Relaxed structures: InAl3P3As

Films of InAl3P3As with (010) faces were cut to different thicknesses. Each has the bulk's composition, and bare surfaces. Indices refer to the conventional cell of the ordered crystal (Cm). The in-plane lattice was held at the bulk's, and all atoms relaxed.

InAl3P3As (Cm), relaxed in HSE06:
{"group": "Cm", "cell": {"a": 13.208, "b": 3.978, "c": 6.892, "beta": 100.0}, "sites": [["Al", "2a", 0.0001, 0.5, 0.5023], ["Al", "2a", 0.0034, 0, 0.9988], ["Al", "2a", 0.2448, 0.5, 0.2486], ["As", "2a", 0.4342, 0.5, 0.3107], ["In", "2a", 0.2522, 0, 0.7509], ["P", "2a", 0.1815, 0.5, 0.547], ["P", "2a", 0.1853, 0, 0.0751], ["P", "2a", 0.4485, 0, 0.8166]]}

InAl3P3As (Cm), relaxed in PBEsol:
{"group": "Cm", "cell": {"a": 13.182, "b": 3.973, "c": 6.877, "beta": 100.02}, "sites": [["Al", "2a", 0, 0.5, 0.5023], ["Al", "2a", 0.0032, 0, 0.9987], ["Al", "2a", 0.2449, 0.5, 0.2484], ["As", "2a", 0.4342, 0.5, 0.3107], ["In", "2a", 0.2523, 0, 0.751], ["P", "2a", 0.1816, 0.5, 0.5473], ["P", "2a", 0.1853, 0, 0.0749], ["P", "2a", 0.4484, 0, 0.8167]]}

InAl3P3As (Cm), relaxed in r2SCAN+D3(BJ)-ATM:
{"group": "Cm", "cell": {"a": 13.167, "b": 3.965, "c": 6.871, "beta": 100.0}, "sites": [["Al", "2a", 0.0033, 0, 0.999], ["Al", "2a", 0.2451, 0.5, 0.2486], ["Al", "2a", 0.4999, 0, 0.5019], ["As", "2a", 0.4341, 0.5, 0.3106], ["In", "2a", 0.2523, 0, 0.7511], ["P", "2a", 0.1814, 0.5, 0.5465], ["P", "2a", 0.1852, 0, 0.0755], ["P", "2a", 0.4487, 0, 0.8167]]}

The (010) surface of InAl3P3As (Cm), 4.0 Å film, relaxed in HSE06:
16
Lattice="6.8922 0.0013 0 -2.2965 13.0066 0 0 0 14.9863" pbc="T T F"
P 1.341 0.775 6.327
P 5.82 4.241 6.262
As 3.639 7.505 6.316
P 1.417 10.761 6.316
In 0.949 3.091 7.198
Al 5.564 6.333 7.234
Al 0.995 12.869 7.202
Al 3.254 9.709 7.263
Al 4.402 3.206 7.723
Al 2.143 6.366 7.785
In -0.199 9.595 7.788
Al 4.416 12.836 7.752
As 4.788 1.002 8.67
P 2.565 4.257 8.67
P 0.192 7.278 8.659
P 4.672 10.745 8.724

The (010) surface of InAl3P3As (Cm), 4.0 Å film, relaxed in PBEsol:
16
Lattice="6.8775 0 0 -2.2941 12.981 0 0 0 14.9863" pbc="T T F"
P 5.815 4.233 6.243
P 1.342 0.777 6.315
As 3.637 7.495 6.288
P 1.415 10.745 6.309
In 0.941 3.08 7.217
Al 5.542 6.314 7.247
Al 0.985 12.843 7.231
Al 3.242 9.682 7.281
Al 4.389 3.192 7.705
Al 4.394 12.804 7.739
Al 2.132 6.352 7.756
In -0.207 9.571 7.769
As 4.784 1.005 8.698
P 2.562 4.254 8.678
P 0.195 7.267 8.671
P 4.668 10.723 8.743

The (010) surface of InAl3P3As (Cm), 4.0 Å film, relaxed in r2SCAN:
16
Lattice="6.8947 0.0017 0 -2.2967 13.0111 0 0 0 14.9863" pbc="T T F"
P 1.341 0.774 6.328
P 5.82 4.245 6.264
As 3.642 7.509 6.329
P 1.419 10.764 6.317
In 0.948 3.092 7.199
Al 5.567 6.337 7.233
Al 0.996 12.873 7.197
Al 3.256 9.713 7.263
Al 4.404 3.207 7.724
Al 2.144 6.368 7.789
In -0.201 9.597 7.787
Al 4.419 12.842 7.754
As 4.79 1.003 8.657
P 2.567 4.258 8.669
P 0.193 7.279 8.658
P 4.672 10.751 8.723

The (010) surface of InAl3P3As (Cm), 4.0 Å film, relaxed in r2SCAN+D3(BJ)-ATM:
16
Lattice="6.8707 0.0015 0 -2.2891 12.9667 0 0 0 14.9863" pbc="T T F"
P 1.334 0.77 6.321
P 5.799 4.229 6.256
As 3.628 7.482 6.32
P 1.414 10.728 6.308
In 0.946 3.082 7.201
Al 5.547 6.314 7.231
Al 0.993 12.831 7.196
Al 3.246 9.68 7.261
Al 4.39 3.196 7.725
Al 2.137 6.348 7.79
In -0.199 9.566 7.786
Al 4.403 12.798 7.755
As 4.772 0.999 8.666
P 2.559 4.244 8.679
P 0.19 7.253 8.665
P 4.654 10.712 8.731

The (010) surface of InAl3P3As (Cm), 6.0 Å film, relaxed in HSE06:
24
Lattice="6.8922 0.0013 0 -2.2965 13.0066 0 0 0 16.9726" pbc="T T F"
P 1.244 10.633 6.239
P 5.63 4.119 6.344
As 3.427 7.357 6.282
P 1.184 0.654 6.361
In 0.994 3.119 6.786
Al 5.549 6.366 6.902
Al 3.264 9.7 6.871
Al 1.003 12.85 6.87
Al 0.229 0.081 8.486
As 4.778 0.96 8.486
Al 4.76 3.466 8.486
P 2.523 4.254 8.486
Al 2.475 6.637 8.486
P 0.152 7.291 8.486
In 0.181 9.857 8.486
P 4.653 10.704 8.486
Al 5.549 6.366 10.07
Al 3.264 9.7 10.102
Al 1.003 12.85 10.102
In 0.994 3.119 10.186
P 1.184 0.654 10.612
P 5.63 4.119 10.629
As 3.427 7.357 10.69
P 1.244 10.633 10.733

The (010) surface of InAl3P3As (Cm), 6.0 Å film, relaxed in PBEsol:
24
Lattice="6.8775 0 0 -2.2941 12.981 0 0 0 16.9726" pbc="T T F"
P 1.227 10.603 6.229
P 1.171 0.647 6.346
P 5.61 4.104 6.33
As 3.409 7.334 6.267
In 0.986 3.108 6.806
Al 5.531 6.351 6.918
Al 3.25 9.674 6.885
Al 0.994 12.82 6.886
Al 0.246 0.093 8.486
As 4.78 0.965 8.486
Al 4.765 3.47 8.486
P 2.526 4.255 8.486
Al 2.488 6.64 8.486
P 0.164 7.284 8.486
In 0.194 9.847 8.486
P 4.653 10.689 8.486
Al 5.531 6.351 10.055
Al 3.25 9.674 10.088
Al 0.994 12.82 10.086
In 0.986 3.108 10.166
P 1.171 0.647 10.627
P 5.61 4.104 10.642
As 3.409 7.334 10.705
P 1.227 10.603 10.744

The (010) surface of InAl3P3As (Cm), 6.0 Å film, relaxed in r2SCAN:
24
Lattice="6.8947 0.0017 0 -2.2967 13.0111 0 0 0 16.9726" pbc="T T F"
P 1.248 10.638 6.237
P 5.631 4.122 6.343
As 3.433 7.362 6.285
P 1.181 0.652 6.361
In 0.996 3.121 6.785
Al 5.552 6.37 6.895
Al 3.268 9.703 6.864
Al 1.002 12.855 6.864
Al 0.221 0.08 8.486
As 4.773 0.958 8.486
Al 4.762 3.463 8.486
P 2.529 4.259 8.486
Al 2.476 6.641 8.486
P 0.151 7.29 8.486
In 0.181 9.861 8.486
P 4.651 10.707 8.486
Al 5.552 6.37 10.077
Al 3.268 9.703 10.109
Al 1.002 12.855 10.108
In 0.996 3.121 10.188
P 1.181 0.652 10.612
P 5.631 4.122 10.629
As 3.433 7.362 10.687
P 1.248 10.638 10.735

The (010) surface of InAl3P3As (Cm), 6.0 Å film, relaxed in r2SCAN+D3(BJ)-ATM:
24
Lattice="6.8707 0.0015 0 -2.2891 12.9667 0 0 0 16.9726" pbc="T T F"
P 1.24 10.599 6.235
P 5.609 4.104 6.342
As 3.418 7.335 6.284
P 1.172 0.648 6.359
In 0.996 3.112 6.785
Al 5.534 6.349 6.895
Al 3.258 9.67 6.863
Al 0.998 12.812 6.864
Al 0.221 0.083 8.486
As 4.756 0.955 8.486
Al 4.749 3.451 8.486
P 2.522 4.245 8.486
Al 2.471 6.622 8.486
P 0.151 7.266 8.486
In 0.184 9.83 8.486
P 4.635 10.671 8.486
Al 5.534 6.349 10.078
Al 3.258 9.67 10.109
Al 0.998 12.812 10.109
In 0.996 3.112 10.188
P 1.172 0.648 10.613
P 5.609 4.104 10.631
As 3.418 7.335 10.689
P 1.24 10.599 10.738

The (010) surface of InAl3P3As (Cm), 7.9 Å film, relaxed in HSE06:
32
Lattice="6.8922 0.0013 0 -2.2965 13.0066 0 0 0 18.9589" pbc="T T F"
P 1.254 10.631 6.211
P 5.627 4.124 6.312
As 3.447 7.369 6.276
P 1.162 0.639 6.354
In 0.935 3.079 6.899
Al 5.509 6.329 7.021
Al 3.217 9.674 6.992
Al 0.949 12.81 6.953
Al 4.69 3.4 8.348
In 0.104 9.811 8.337
Al 0.141 0.032 8.389
Al 2.408 6.588 8.367
As 4.713 0.925 8.52
P 2.48 4.218 8.509
P 0.119 7.26 8.55
P 4.603 10.672 8.58
P 1.267 0.757 10.409
P 5.751 4.169 10.379
As 3.565 7.428 10.439
P 1.332 10.721 10.45
Al 3.557 0.084 10.592
In 1.252 3.308 10.622
Al -1.007 6.535 10.57
Al 3.542 9.903 10.611
Al 4.361 12.832 11.938
Al 4.365 3.17 11.967
Al 2.097 6.307 12.006
In -0.213 9.582 12.059
P 0.014 7.143 12.605
P 4.479 10.627 12.647
As 4.595 0.866 12.683
P 2.403 4.128 12.748

The (010) surface of InAl3P3As (Cm), 7.9 Å film, relaxed in PBEsol:
32
Lattice="6.8775 0 0 -2.2941 12.981 0 0 0 18.9589" pbc="T T F"
P 1.236 10.6 6.207
P 1.154 0.636 6.341
P 5.611 4.111 6.298
As 3.432 7.349 6.258
In 0.925 3.067 6.928
Al 5.486 6.311 7.045
Al 3.198 9.645 7.015
Al 0.936 12.776 6.981
Al 4.689 3.396 8.344
In 0.107 9.795 8.344
Al 0.151 0.039 8.387
Al 2.412 6.584 8.361
As 4.711 0.927 8.53
P 2.481 4.216 8.514
P 0.126 7.251 8.558
P 4.598 10.655 8.588
P 1.273 0.76 10.401
P 5.745 4.164 10.37
As 3.564 7.418 10.429
P 1.334 10.706 10.445
Al 3.56 0.094 10.598
In 1.254 3.304 10.615
Al -0.996 6.529 10.572
Al 3.542 9.887 10.615
Al 4.345 3.154 11.944
Al 4.339 12.802 11.914
Al 2.083 6.285 11.978
In -0.222 9.557 12.031
P 0.007 7.126 12.618
As 4.579 0.858 12.701
P 4.464 10.602 12.661
P 2.383 4.11 12.752

The (010) surface of InAl3P3As (Cm), 7.9 Å film, relaxed in r2SCAN:
32
Lattice="6.8947 0.0017 0 -2.2967 13.0111 0 0 0 18.9589" pbc="T T F"
P 1.257 10.636 6.208
P 5.628 4.126 6.312
As 3.45 7.373 6.284
P 1.161 0.637 6.356
In 0.937 3.08 6.897
Al 0.952 12.816 6.942
Al 5.515 6.334 7.008
Al 3.222 9.678 6.98
Al 4.693 3.398 8.348
In 0.105 9.815 8.336
Al 0.136 0.031 8.39
Al 2.409 6.592 8.372
As 4.712 0.925 8.51
P 2.485 4.222 8.507
P 0.117 7.26 8.546
P 4.602 10.675 8.575
P 1.265 0.754 10.413
P 5.75 4.169 10.384
As 3.563 7.43 10.448
P 1.337 10.727 10.452
Al 3.557 0.086 10.586
In 1.253 3.31 10.623
Al -1.012 6.537 10.569
Al 3.544 9.904 10.611
Al 4.371 3.172 11.979
Al 2.1 6.311 12.017
Al 4.366 12.84 11.951
In -0.212 9.586 12.062
P 0.013 7.143 12.603
P 4.48 10.632 12.647
As 4.598 0.867 12.675
P 2.406 4.13 12.751

The (010) surface of InAl3P3As (Cm), 7.9 Å film, relaxed in r2SCAN+D3(BJ)-ATM:
32
Lattice="6.8707 0.0015 0 -2.2891 12.9667 0 0 0 18.9589" pbc="T T F"
P 1.251 10.598 6.206
P 5.606 4.109 6.312
As 3.435 7.345 6.284
P 1.153 0.634 6.356
In 0.935 3.071 6.902
Al 0.948 12.773 6.945
Al 5.495 6.312 7.011
Al 3.212 9.645 6.983
Al 4.678 3.386 8.349
In 0.106 9.782 8.335
Al 0.137 0.032 8.391
Al 2.402 6.571 8.373
As 4.696 0.921 8.515
P 2.477 4.208 8.513
P 0.116 7.235 8.55
P 4.586 10.638 8.579
P 1.261 0.752 10.409
P 5.731 4.155 10.38
As 3.551 7.405 10.444
P 1.332 10.691 10.446
Al 3.547 0.088 10.585
In 1.251 3.299 10.624
Al -1.008 6.516 10.568
Al 3.534 9.87 10.61
Al 4.351 12.796 11.947
Al 4.356 3.162 11.976
Al 2.093 6.29 12.014
In -0.21 9.554 12.057
P 0.008 7.117 12.603
P 4.461 10.593 12.647
As 4.579 0.862 12.675
P 2.395 4.114 12.753

The (010) surface of InAl3P3As (Cm), 9.9 Å film, relaxed in HSE06:
40
Lattice="6.8922 0.0013 0 -2.2965 13.0066 0 0 0 20.9452" pbc="T T F"
P 1.22 10.612 6.21
As 3.411 7.349 6.28
P 1.136 0.611 6.384
P 5.592 4.097 6.354
In 0.914 3.054 6.86
Al 0.937 12.795 6.934
Al 5.48 6.316 7
Al 3.194 9.664 6.951
Al 0.135 0.026 8.447
Al 4.685 3.396 8.423
P 2.476 4.215 8.437
Al 2.389 6.581 8.392
In 0.096 9.802 8.369
As 4.713 0.921 8.483
P 0.101 7.253 8.513
P 4.598 10.667 8.518
Al 3.521 0.049 10.473
P 1.228 0.732 10.473
In 1.239 3.308 10.473
P 5.706 4.142 10.473
Al -1.056 6.522 10.473
As 3.499 7.387 10.473
Al 3.516 9.864 10.473
P 1.292 10.679 10.473
P 0.101 7.253 12.433
P 4.598 10.667 12.427
Al 0.135 0.026 12.498
As 4.713 0.921 12.462
Al 4.685 3.396 12.522
P 2.476 4.215 12.508
Al 2.389 6.581 12.554
In 0.096 9.802 12.576
Al 5.48 6.316 13.946
Al 3.194 9.664 13.994
Al 0.937 12.795 14.012
In 0.914 3.054 14.085
P 1.136 0.611 14.561
P 5.592 4.097 14.592
As 3.411 7.349 14.665
P 1.22 10.612 14.736

The (010) surface of InAl3P3As (Cm), 9.9 Å film, relaxed in PBEsol:
40
Lattice="6.8775 0 0 -2.2941 12.981 0 0 0 20.9452" pbc="T T F"
P 1.201 10.58 6.204
P 5.571 4.081 6.346
As 3.392 7.326 6.267
P 1.125 0.604 6.374
In 0.9 3.04 6.893
Al 5.454 6.297 7.024
Al 3.173 9.634 6.973
Al 0.924 12.76 6.958
Al 0.145 0.033 8.449
Al 4.683 3.393 8.426
P 2.475 4.212 8.442
Al 2.392 6.576 8.392
In 0.101 9.787 8.376
As 4.712 0.924 8.485
P 0.107 7.245 8.516
P 4.594 10.649 8.52
Al 3.521 0.055 10.473
P 1.231 0.735 10.473
In 1.238 3.303 10.473
P 5.698 4.135 10.473
Al -1.048 6.515 10.473
As 3.495 7.373 10.473
Al 3.515 9.845 10.473
P 1.292 10.662 10.473
P 0.107 7.245 12.429
P 4.594 10.649 12.425
Al 0.145 0.033 12.496
As 4.712 0.924 12.46
Al 4.683 3.393 12.519
P 2.475 4.212 12.503
Al 2.392 6.576 12.554
In 0.101 9.787 12.569
Al 5.454 6.297 13.921
Al 3.173 9.634 13.972
Al 0.924 12.76 13.987
In 0.9 3.04 14.052
P 1.125 0.604 14.571
P 5.571 4.081 14.599
As 3.392 7.326 14.678
P 1.201 10.58 14.741

The (010) surface of InAl3P3As (Cm), 9.9 Å film, relaxed in r2SCAN:
40
Lattice="6.8947 0.0017 0 -2.2967 13.0111 0 0 0 20.9452" pbc="T T F"
P 1.224 10.618 6.207
As 3.416 7.354 6.284
P 1.136 0.61 6.384
P 5.593 4.099 6.352
In 0.915 3.056 6.859
Al 3.199 9.667 6.941
Al 0.939 12.801 6.926
Al 5.484 6.32 6.988
Al 0.13 0.026 8.446
Al 4.688 3.394 8.421
P 2.481 4.219 8.437
Al 2.391 6.585 8.394
In 0.097 9.806 8.368
As 4.711 0.92 8.48
P 0.1 7.252 8.509
P 4.597 10.67 8.515
Al 3.521 0.051 10.473
P 1.226 0.729 10.473
In 1.238 3.307 10.473
P 5.706 4.143 10.473
Al -1.057 6.525 10.473
As 3.501 7.391 10.473
Al 3.519 9.865 10.473
P 1.296 10.686 10.473
P 0.1 7.252 12.436
P 4.597 10.67 12.431
Al 0.13 0.026 12.5
As 4.711 0.92 12.465
Al 4.688 3.394 12.524
P 2.481 4.219 12.508
Al 2.391 6.585 12.552
In 0.097 9.806 12.577
Al 5.484 6.32 13.957
Al 3.199 9.667 14.004
Al 0.939 12.801 14.019
In 0.915 3.056 14.087
P 1.136 0.61 14.561
P 5.593 4.099 14.593
As 3.416 7.354 14.661
P 1.224 10.618 14.738

The (010) surface of InAl3P3As (Cm), 9.9 Å film, relaxed in r2SCAN+D3(BJ)-ATM:
40
Lattice="6.8707 0.0015 0 -2.2891 12.9667 0 0 0 20.9452" pbc="T T F"
P 1.216 10.579 6.21
As 3.401 7.326 6.288
P 1.128 0.605 6.388
P 5.57 4.082 6.356
In 0.914 3.047 6.866
Al 3.188 9.634 6.946
Al 0.935 12.758 6.932
Al 5.466 6.298 6.994
Al 4.673 3.382 8.426
P 2.473 4.205 8.444
Al 2.384 6.564 8.399
In 0.098 9.773 8.373
Al 0.131 0.027 8.45
As 4.695 0.917 8.487
P 0.1 7.228 8.515
P 4.581 10.634 8.52
Al 3.509 0.052 10.473
P 1.222 0.727 10.473
In 1.234 3.296 10.473
P 5.686 4.129 10.473
Al -1.053 6.503 10.473
As 3.49 7.366 10.473
Al 3.508 9.831 10.473
P 1.292 10.65 10.473
P 0.1 7.228 12.43
P 4.581 10.634 12.425
Al 0.131 0.027 12.495
As 4.695 0.917 12.459
Al 4.673 3.382 12.519
P 2.473 4.205 12.501
Al 2.384 6.564 12.547
In 0.098 9.773 12.572
Al 5.466 6.298 13.951
Al 3.188 9.634 13.999
Al 0.935 12.758 14.013
In 0.914 3.047 14.079
P 1.128 0.605 14.557
P 5.57 4.082 14.59
As 3.401 7.326 14.657
P 1.216 10.579 14.735
